Ta2Cu (I4/mcm)

This crystal was modelled from Ta2Ni (I4/mcm) by replacing Ni by Cu.

We optimised the atoms and lattice with plane-wave r2SCAN in our DFT code, keeping the symmetry. For comparison we relaxed it with PBEsol (our DFT code).

Computing times, on virtual CPUs of a shared AMD EPYC server
Method | k-points | One run
r2SCAN (our DFT code) | 10×10×10 | 62 s on 1 CPU
PBEsol (our DFT code) | 10×10×10 | 40 s on 1 CPU
MS-PBEl (VASP) | 10×10×10 | not given
r2SCAN+rVV10 (our DFT code) | 10×10×10 | 28 s on 1 CPU
HSE06 (our DFT code) | 8×8×8 | 30 s on 6 CPUs
HSE12 (our DFT code) | 8×8×8 | 32 s on 6 CPUs
One run is the wall time to compute the 6-atom cell from scratch, at fixed geometry with those k-points, plus any analysis of its bands, orbitals and charges, which differs between methods.

The plasma energy is the unscreened one, from the bands' slopes on the Fermi surface, which was sampled on a fine grid of its own, and not on the k-mesh. It is not the plasmon's energy, which is shifted by transitions between bands. Among metals that have been measured, Drude fits to optical data mostly come within 10% of such values for simple and noble metals. They are up to about 40% lower for transition metals and their compounds, and lower still for strongly correlated ones. The mean over directions is a root mean square. Spin-orbit coupling can matter with Ta: in tests on metals with 5d elements, it lowered the plasma energy by 5% typically and 17% at most. The resistivity is only the part that phonons cause in a perfect, ordered crystal, by the Boltzmann equation with harmonic phonons and no thermal expansion. In tests, half of 74 compounds measured 1.1 to 2 times r2SCAN's value, or 1.2 to 2.1 times PBEsol's, in part from their defects. A quarter measured more, carbides often several times as much, and a few about a third less than was computed. Spin-orbit coupling is left out, and can matter with Ta: in tests with Ta, W, Re, Ir and Pt, leaving it out put the resistivity 4 to 36% low. The mean over directions is the inverse of the mean conductivity, and is near a polycrystal's value.

The crystal is tetragonal (I4/mcm). Its primitive cell in extended XYZ format, in Å:
6
Lattice="-3.1475 3.1475 2.3993 3.1475 -3.1475 2.3993 3.1475 3.1475 -2.3993" pbc="T T T"
Cu 0 0 3.599
Cu 0 0 1.2
Ta 4.128 0.98 0
Ta -0.98 2.167 2.399
Ta 2.167 0.98 2.399
Ta 0.98 2.167 0

Property | Method and value
Formation energy (eV/atom) | r2SCAN gives 0.032, PBEsol gives 0.036
Volume per atom (Å³) | r2SCAN gives 15.85, PBEsol gives 15.59
Resistivity from phonons at 300 K (mean over directions), in μΩ cm | r2SCAN gives 40.0, PBEsol gives 41.5
Drude plasma energy (mean over directions), in eV | r2SCAN gives 3.59, PBEsol gives 3.50

It has no band gap in r2SCAN, and the states at the Fermi level are mainly Ta d. It has none in HSE06 or HSE12 either.

At 0 K, r2SCAN finds no imaginary vibration in a supercell of 384 atoms. In r2SCAN it is unstable against its elements.